Relaxed structures: Ni3In2Bi

One point defect at a time was put into Ni3In2Bi: Bi-on-Ni antisite; Ni-on-Bi antisite. The perfect cell has 36 atoms. Its lattice was held, and the atoms relaxed.

A neutral Bi-on-Ni antisite in Ni3In2Bi (P-6m2), 36-atom cell, relaxed in r2SCAN:
{"group": "Amm2", "cell": {"a": 8.732, "b": 15.939, "c": 9.202}, "sites": [["Bi", "2a", 0, 0, 0.5109], ["Bi", "4c", 0.2732, 0, 0.3114], ["Bi", "8f", 0.2494, 0.168, 0.835], ["In", "2a", 0, 0, 0.0053], ["In", "2b", 0.5, 0, 0.9979], ["In", "4c", 0.2708, 0, 0.6856], ["In", "4d", 0, 0.1825, 0.498], ["In", "4e", 0.5, 0.1649, 0.4983], ["In", "8f", 0.2482, 0.169, 0.1649], ["Ni", "2b", 0.5, 0, 0.5019], ["Ni", "4d", 0, 0.0831, 0.7572], ["Ni", "4d", 0, 0.0863, 0.252], ["Ni", "4d", 0, 0.1603, 0.0041], ["Ni", "4d", 0, 0.2495, 0.2466], ["Ni", "4e", 0.5, 0.0871, 0.7547], ["Ni", "4e", 0.5, 0.0916, 0.2368], ["Ni", "4e", 0.5, 0.1714, 0.0009], ["Ni", "4e", 0.5, 0.2494, 0.2466]]}

A neutral Bi-on-Ni antisite in Ni3In2Bi (P-6m2), 36-atom cell, relaxed in PBEsol:
{"group": "Amm2", "cell": {"a": 8.699, "b": 15.846, "c": 9.149}, "sites": [["Bi", "2a", 0, 0, 0.4905], ["Bi", "4c", 0.2724, 0, 0.6887], ["Bi", "8f", 0.2494, 0.168, 0.1649], ["In", "2a", 0, 0, 0.9951], ["In", "2b", 0.5, 0, 0.0021], ["In", "4c", 0.2698, 0, 0.3149], ["In", "4d", 0, 0.1821, 0.5012], ["In", "4e", 0.5, 0.1649, 0.5017], ["In", "8f", 0.2483, 0.1691, 0.8351], ["Ni", "2b", 0.5, 0, 0.4979], ["Ni", "4d", 0, 0.0834, 0.2435], ["Ni", "4d", 0, 0.0865, 0.7481], ["Ni", "4d", 0, 0.1604, 0.9957], ["Ni", "4d", 0, 0.2493, 0.7528], ["Ni", "4e", 0.5, 0.0869, 0.2459], ["Ni", "4e", 0.5, 0.0915, 0.7625], ["Ni", "4e", 0.5, 0.171, 0.9989], ["Ni", "4e", 0.5, 0.2495, 0.7534]]}

A neutral Ni-on-Bi antisite in Ni3In2Bi (P-6m2), 36-atom cell, relaxed in r2SCAN:
{"group": "P-62m", "cell": {"a": 9.202, "c": 8.732}, "sites": [["Bi", "1b", 0, 0, 0.5], ["Bi", "2c", "1/3", "2/3", 0], ["Bi", "2d", "1/3", "2/3", 0.5], ["In", "3f", 0, 0.2992, 0], ["In", "3g", 0, 0.3323, 0.5], ["In", "6i", 0, 0.6687, 0.2414], ["Ni", "1a", 0, 0, 0], ["Ni", "6i", 0, 0.1621, 0.2503], ["Ni", "12l", 0.1625, 0.4951, 0.2466]]}

A neutral Ni-on-Bi antisite in Ni3In2Bi (P-6m2), 36-atom cell, relaxed in PBEsol:
{"group": "P-62m", "cell": {"a": 9.149, "c": 8.699}, "sites": [["Bi", "1a", 0, 0, 0], ["Bi", "2c", "1/3", "2/3", 0], ["Bi", "2d", "1/3", "2/3", 0.5], ["In", "3f", 0, 0.6678, 0], ["In", "3g", 0, 0.7003, 0.5], ["In", "6i", 0, 0.3315, 0.259], ["Ni", "1b", 0, 0, 0.5], ["Ni", "6i", 0, 0.8379, 0.2496], ["Ni", "12l", 0.1625, 0.6674, 0.2533]]}
